Relaxed structures: In3Al3N4As2

One point defect at a time was put into In3Al3N4As2: N vacancy (site 3 of 4); Al vacancy (site 3 of 3); Al interstitial. The perfect cell has 36 atoms. Its lattice was held, and the atoms relaxed.

In3Al3N4As2 (P3m1), relaxed in r2SCAN (VASP):
{"group": "P3m1", "cell": {"a": 3.622, "c": 17.73}, "sites": [["Al", "1a", 0, 0, 0.167], ["Al", "1a", 0, 0, 0.8728], ["Al", "1c", "2/3", "1/3", 0.676], ["As", "1a", 0, 0, 0.6172], ["As", "1c", "2/3", "1/3", 0.8127], ["In", "1a", 0, 0, 0.4685], ["In", "1c", "2/3", "1/3", 0.017], ["In", "1c", "2/3", "1/3", 0.3081], ["N", "1a", 0, 0, 0.2717], ["N", "1a", 0, 0, 0.9783], ["N", "1c", "2/3", "1/3", 0.1401], ["N", "1c", "2/3", "1/3", 0.4307]]}

In3Al3N4As2 (P3m1), relaxed in PBEsol (VASP):
{"group": "P3m1", "cell": {"a": 3.605, "c": 17.812}, "sites": [["Al", "1a", 0, 0, 0.1253], ["Al", "1a", 0, 0, 0.8331], ["Al", "1c", "2/3", "1/3", 0.3238], ["As", "1a", 0, 0, 0.3849], ["As", "1c", "2/3", "1/3", 0.1876], ["In", "1a", 0, 0, 0.5332], ["In", "1c", "2/3", "1/3", 0.6923], ["In", "1c", "2/3", "1/3", 0.9816], ["N", "1a", 0, 0, 0.0203], ["N", "1a", 0, 0, 0.7283], ["N", "1c", "2/3", "1/3", 0.5702], ["N", "1c", "2/3", "1/3", 0.8594]]}

A neutral N vacancy (site 3 of 4) in In3Al3N4As2 (P3m1), 36-atom cell, relaxed in r2SCAN (VASP):
{"group": "P31m", "cell": {"a": 6.274, "c": 17.73}, "sites": [["Al", "1a", 0, 0, 0.677], ["Al", "2b", "1/3", "2/3", 0.6741], ["Al", "3c", 0, 0.3276, 0.1678], ["Al", "3c", 0, 0.3352, 0.8728], ["As", "1a", 0, 0, 0.8135], ["As", "2b", "1/3", "2/3", 0.8114], ["As", "3c", 0, 0.3307, 0.6159], ["In", "1a", 0, 0, 0.0163], ["In", "1a", 0, 0, 0.3169], ["In", "2b", "1/3", "2/3", 0.0181], ["In", "2b", "1/3", "2/3", 0.3071], ["In", "3c", 0, 0.3323, 0.4665], ["N", "1a", 0, 0, 0.1397], ["N", "2b", "1/3", "2/3", 0.1417], ["N", "2b", "1/3", "2/3", 0.4299], ["N", "3c", 0, 0.3284, 0.2728], ["N", "3c", 0, 0.3344, 0.9784]]}

A neutral N vacancy (site 3 of 4) in In3Al3N4As2 (P3m1), 36-atom cell, relaxed in PBEsol (VASP):
{"group": "P31m", "cell": {"a": 6.245, "c": 17.812}, "sites": [["Al", "1a", 0, 0, 0.3227], ["Al", "2b", "1/3", "2/3", 0.3257], ["Al", "3c", 0, 0.6645, 0.1251], ["Al", "3c", 0, 0.6712, 0.8323], ["As", "1a", 0, 0, 0.1866], ["As", "2b", "1/3", "2/3", 0.1888], ["As", "3c", 0, 0.6695, 0.3866], ["In", "1a", 0, 0, 0.6846], ["In", "1a", 0, 0, 0.9821], ["In", "2b", "1/3", "2/3", 0.692], ["In", "2b", "1/3", "2/3", 0.9805], ["In", "3c", 0, 0.6736, 0.5365], ["N", "1a", 0, 0, 0.8598], ["N", "2b", "1/3", "2/3", 0.5702], ["N", "2b", "1/3", "2/3", 0.8581], ["N", "3c", 0, 0.6657, 0.02], ["N", "3c", 0, 0.671, 0.7273]]}

A neutral Al vacancy (site 3 of 3) in In3Al3N4As2 (P3m1), 36-atom cell, relaxed in r2SCAN (VASP):
{"group": "P31m", "cell": {"a": 6.274, "c": 17.73}, "sites": [["Al", "2b", "1/3", "2/3", 0.6724], ["Al", "3c", 0, 0.318, 0.8724], ["Al", "3c", 0, 0.3344, 0.1673], ["As", "1a", 0, 0, 0.7999], ["As", "2b", "1/3", "2/3", 0.8111], ["As", "3c", 0, 0.2764, 0.6207], ["In", "1a", 0, 0, 0.0172], ["In", "1a", 0, 0, 0.3085], ["In", "2b", "1/3", "2/3", 0.0164], ["In", "2b", "1/3", "2/3", 0.3099], ["In", "3c", 0, 0.3318, 0.4712], ["N", "1a", 0, 0, 0.1402], ["N", "1a", 0, 0, 0.43], ["N", "2b", "1/3", "2/3", 0.1396], ["N", "2b", "1/3", "2/3", 0.4324], ["N", "3c", 0, 0.3331, 0.9779], ["N", "3c", 0, 0.3343, 0.2719]]}

A neutral Al vacancy (site 3 of 3) in In3Al3N4As2 (P3m1), 36-atom cell, relaxed in PBEsol (VASP):
{"group": "P31m", "cell": {"a": 6.245, "c": 17.812}, "sites": [["Al", "2b", "1/3", "2/3", 0.3286], ["Al", "3c", 0, 0.6651, 0.8327], ["Al", "3c", 0, 0.6862, 0.1271], ["As", "1a", 0, 0, 0.2054], ["As", "2b", "1/3", "2/3", 0.1896], ["As", "3c", 0, 0.7294, 0.3795], ["In", "1a", 0, 0, 0.6911], ["In", "1a", 0, 0, 0.9809], ["In", "2b", "1/3", "2/3", 0.6893], ["In", "2b", "1/3", "2/3", 0.9832], ["In", "3c", 0, 0.6684, 0.5286], ["N", "1a", 0, 0, 0.5702], ["N", "1a", 0, 0, 0.8591], ["N", "2b", "1/3", "2/3", 0.5672], ["N", "2b", "1/3", "2/3", 0.8606], ["N", "3c", 0, 0.6653, 0.7278], ["N", "3c", 0, 0.6684, 0.0218]]}

A neutral Al interstitial in In3Al3N4As2 (P3m1), 36-atom cell, relaxed in r2SCAN (VASP):
37
Lattice="5.4334 -3.137 0 0 -6.274 0 0 0 -17.7296" pbc="T T T"
In 1.768 -5.283 -17.447
In 0 -2.064 -17.444
In 3.666 -2.146 -17.447
N 1.785 -5.243 -15.281
N 0 -2.057 -15.289
N 3.648 -2.106 -15.281
Al 3.64 -6.26 -14.937
Al 1.793 -3.123 -14.937
Al 0 -0.007 -14.86
N 3.642 -6.252 -13.089
N 1.792 -3.115 -13.089
N 0 -6.267 -13.009
In 3.593 -8.336 -12.573
In 1.84 -5.199 -12.573
In 0 -2.093 -12.496
N 3.745 -8.406 -10.407
N 1.688 -5.269 -10.407
N 0 -1.862 -10.299
Al 0 -6.207 -10.204
In 3.607 -6.227 -9.79
In 1.827 -3.09 -9.79
In 0 -5.406 -7.778
As 3.572 -6.427 -6.977
As 1.861 -3.29 -6.977
Al 0 -2.463 -5.712
Al 2.049 -5.24 -5.52
Al 3.384 -2.103 -5.52
As 0 -0.155 -5.471
As 0 -2.269 -3.232
As 1.914 -5.216 -3.121
As 3.519 -2.079 -3.121
Al 0 -0.074 -2.343
Al 3.65 -6.303 -2.044
Al 1.783 -3.166 -2.044
N 0 -0.033 -0.453
N 3.629 -6.301 -0.197
N 1.804 -3.164 -0.197

A neutral Al interstitial in In3Al3N4As2 (P3m1), 36-atom cell, relaxed in PBEsol (VASP):
37
Lattice="5.4079 -3.1223 0 0 -6.2445 0 0 0 -17.8116" pbc="T T T"
In 1.754 -5.263 -17.52
In 3.654 -2.14 -17.52
In 0 -2.047 -17.5
N 1.777 -5.222 -15.353
N 3.631 -2.1 -15.353
N 0 -2.049 -15.349
Al 3.615 -6.238 -15.012
Al 1.793 -3.116 -15.012
Al 0 -0.006 -14.929
N 0 -6.237 -13.066
N 3.619 -6.228 -13.149
N 1.789 -3.106 -13.149
In 3.579 -8.301 -12.614
In 1.829 -5.179 -12.614
In 0 -2.087 -12.56
N 3.729 -8.369 -10.445
N 1.679 -5.246 -10.445
N 0 -1.872 -10.363
Al 0 -6.192 -10.236
In 3.594 -6.204 -9.85
In 1.814 -3.082 -9.85
In 0 -5.461 -7.752
As 3.543 -6.382 -7.096
As 1.865 -3.26 -7.096
Al 0 -2.427 -5.808
Al 2.091 -5.166 -5.565
Al 3.317 -2.044 -5.565
As 0 -0.112 -5.35
As 0 -2.28 -3.302
As 1.921 -5.185 -3.145
As 3.487 -2.063 -3.145
Al 0 -0.087 -2.361
Al 3.65 -6.267 -2.026
Al 1.758 -3.145 -2.026
N 0 -0.038 -0.461
N 3.615 -6.271 -0.173
N 1.793 -3.149 -0.173
